Relaxed structures: MgZn5S6

In MgZn5S6, every S atom was replaced by Se or Te. Each began in the structure of MgZn5S6, and the atoms and the lattice relaxed within its symmetry.

MgZn5S6 (P3m1), relaxed in optB86b-vdW (VASP):
{"group": "P3m1", "cell": {"a": 3.849, "c": 18.923}, "sites": [["Mg", "1a", 0, 0, 0.5003], ["S", "1a", 0, 0, 0.124], ["S", "1a", 0, 0, 0.63], ["S", "1b", "1/3", "2/3", 0.2883], ["S", "1b", "1/3", "2/3", 0.9592], ["S", "1c", "2/3", "1/3", 0.4527], ["S", "1c", "2/3", "1/3", 0.7951], ["Zn", "1a", 0, 0, 0], ["Zn", "1b", "1/3", "2/3", 0.1646], ["Zn", "1b", "1/3", "2/3", 0.8355], ["Zn", "1c", "2/3", "1/3", 0.3289], ["Zn", "1c", "2/3", "1/3", 0.6715]]}

MgZn5S6 (P3m1), relaxed in LDA (SIESTA):
{"group": "P3m1", "cell": {"a": 3.772, "c": 18.559}, "sites": [["Mg", "1a", 0, 0, 0.501], ["S", "1a", 0, 0, 0.1234], ["S", "1a", 0, 0, 0.6324], ["S", "1b", "1/3", "2/3", 0.2869], ["S", "1b", "1/3", "2/3", 0.9597], ["S", "1c", "2/3", "1/3", 0.4507], ["S", "1c", "2/3", "1/3", 0.7965], ["Zn", "1a", 0, 0, 0.9996], ["Zn", "1b", "1/3", "2/3", 0.1636], ["Zn", "1b", "1/3", "2/3", 0.8362], ["Zn", "1c", "2/3", "1/3", 0.3269], ["Zn", "1c", "2/3", "1/3", 0.6731]]}

MgZn5Se6 (P3m1), relaxed in r2SCAN (our DFT code):
{"group": "P3m1", "cell": {"a": 4.034, "c": 19.844}, "sites": [["Mg", "1a", 0, 0, 0.5003], ["Se", "1a", 0, 0, 0.124], ["Se", "1a", 0, 0, 0.6304], ["Se", "1b", "1/3", "2/3", 0.2881], ["Se", "1b", "1/3", "2/3", 0.9593], ["Se", "1c", "2/3", "1/3", 0.4522], ["Se", "1c", "2/3", "1/3", 0.7952], ["Zn", "1a", 0, 0, 0], ["Zn", "1b", "1/3", "2/3", 0.1645], ["Zn", "1b", "1/3", "2/3", 0.8356], ["Zn", "1c", "2/3", "1/3", 0.3286], ["Zn", "1c", "2/3", "1/3", 0.6718]]}

MgZn5Se6 (P3m1), relaxed in optB86b-vdW (VASP):
{"group": "P3m1", "cell": {"a": 4.051, "c": 19.94}, "sites": [["Mg", "1a", 0, 0, 0.5003], ["Se", "1a", 0, 0, 0.124], ["Se", "1a", 0, 0, 0.6301], ["Se", "1b", "1/3", "2/3", 0.2882], ["Se", "1b", "1/3", "2/3", 0.9592], ["Se", "1c", "2/3", "1/3", 0.4524], ["Se", "1c", "2/3", "1/3", 0.7951], ["Zn", "1a", 0, 0, 0], ["Zn", "1b", "1/3", "2/3", 0.1646], ["Zn", "1b", "1/3", "2/3", 0.8356], ["Zn", "1c", "2/3", "1/3", 0.3287], ["Zn", "1c", "2/3", "1/3", 0.6717]]}

MgZn5Se6 (P3m1), relaxed in LDA (SIESTA):
{"group": "P3m1", "cell": {"a": 3.972, "c": 19.474}, "sites": [["Mg", "1a", 0, 0, 0.501], ["Se", "1a", 0, 0, 0.1236], ["Se", "1a", 0, 0, 0.6324], ["Se", "1b", "1/3", "2/3", 0.2872], ["Se", "1b", "1/3", "2/3", 0.9597], ["Se", "1c", "2/3", "1/3", 0.4511], ["Se", "1c", "2/3", "1/3", 0.7963], ["Zn", "1a", 0, 0, 0.9994], ["Zn", "1b", "1/3", "2/3", 0.1635], ["Zn", "1b", "1/3", "2/3", 0.8359], ["Zn", "1c", "2/3", "1/3", 0.3273], ["Zn", "1c", "2/3", "1/3", 0.6725]]}

MgZn5Te6 (P3m1), relaxed in optB86b-vdW (VASP):
{"group": "P3m1", "cell": {"a": 4.364, "c": 21.523}, "sites": [["Mg", "1a", 0, 0, 0.501], ["Te", "1a", 0, 0, 0.1237], ["Te", "1a", 0, 0, 0.6313], ["Te", "1b", "1/3", "2/3", 0.2875], ["Te", "1b", "1/3", "2/3", 0.9592], ["Te", "1c", "2/3", "1/3", 0.4511], ["Te", "1c", "2/3", "1/3", 0.7957], ["Zn", "1a", 0, 0, 0.9999], ["Zn", "1b", "1/3", "2/3", 0.1643], ["Zn", "1b", "1/3", "2/3", 0.8359], ["Zn", "1c", "2/3", "1/3", 0.3277], ["Zn", "1c", "2/3", "1/3", 0.6726]]}

MgZn5Te6 (P3m1), relaxed in LDA (SIESTA):
{"group": "P3m1", "cell": {"a": 4.273, "c": 21.029}, "sites": [["Mg", "1a", 0, 0, 0.502], ["Te", "1a", 0, 0, 0.1233], ["Te", "1a", 0, 0, 0.6333], ["Te", "1b", "1/3", "2/3", 0.2865], ["Te", "1b", "1/3", "2/3", 0.9595], ["Te", "1c", "2/3", "1/3", 0.4501], ["Te", "1c", "2/3", "1/3", 0.7965], ["Zn", "1a", 0, 0, 0.9995], ["Zn", "1b", "1/3", "2/3", 0.1632], ["Zn", "1b", "1/3", "2/3", 0.8363], ["Zn", "1c", "2/3", "1/3", 0.3268], ["Zn", "1c", "2/3", "1/3", 0.673]]}

MgZn5Se6 (P3m1), held on the lattice of MgZn5S6, relaxed in r2SCAN (our DFT code):
{"group": "P3m1", "cell": {"a": 3.839, "c": 18.869}, "sites": [["Mg", "1a", 0, 0, 0.5013], ["Se", "1a", 0, 0, 0.124], ["Se", "1a", 0, 0, 0.6302], ["Se", "1b", "1/3", "2/3", 0.2884], ["Se", "1b", "1/3", "2/3", 0.9591], ["Se", "1c", "2/3", "1/3", 0.4525], ["Se", "1c", "2/3", "1/3", 0.7951], ["Zn", "1a", 0, 0, 0.9998], ["Zn", "1b", "1/3", "2/3", 0.1646], ["Zn", "1b", "1/3", "2/3", 0.8352], ["Zn", "1c", "2/3", "1/3", 0.3286], ["Zn", "1c", "2/3", "1/3", 0.6713]]}

MgZn5Se6 (P3m1), held on the lattice of MgZn5S6, relaxed in optB86b-vdW (VASP):
{"group": "P3m1", "cell": {"a": 3.849, "c": 18.923}, "sites": [["Mg", "1a", 0, 0, 0.5013], ["Se", "1a", 0, 0, 0.124], ["Se", "1a", 0, 0, 0.6299], ["Se", "1b", "1/3", "2/3", 0.2885], ["Se", "1b", "1/3", "2/3", 0.959], ["Se", "1c", "2/3", "1/3", 0.4527], ["Se", "1c", "2/3", "1/3", 0.795], ["Zn", "1a", 0, 0, 0.9998], ["Zn", "1b", "1/3", "2/3", 0.1646], ["Zn", "1b", "1/3", "2/3", 0.8351], ["Zn", "1c", "2/3", "1/3", 0.3288], ["Zn", "1c", "2/3", "1/3", 0.6712]]}

MgZn5Se6 (P3m1), held on the lattice of MgZn5S6, relaxed in LDA (SIESTA):
{"group": "P3m1", "cell": {"a": 3.772, "c": 18.558}, "sites": [["Mg", "1a", 0, 0, 0.502], ["Se", "1a", 0, 0, 0.1236], ["Se", "1a", 0, 0, 0.631], ["Se", "1b", "1/3", "2/3", 0.2878], ["Se", "1b", "1/3", "2/3", 0.9593], ["Se", "1c", "2/3", "1/3", 0.4519], ["Se", "1c", "2/3", "1/3", 0.7956], ["Zn", "1a", 0, 0, 0.9994], ["Zn", "1b", "1/3", "2/3", 0.1641], ["Zn", "1b", "1/3", "2/3", 0.8355], ["Zn", "1c", "2/3", "1/3", 0.328], ["Zn", "1c", "2/3", "1/3", 0.6718]]}
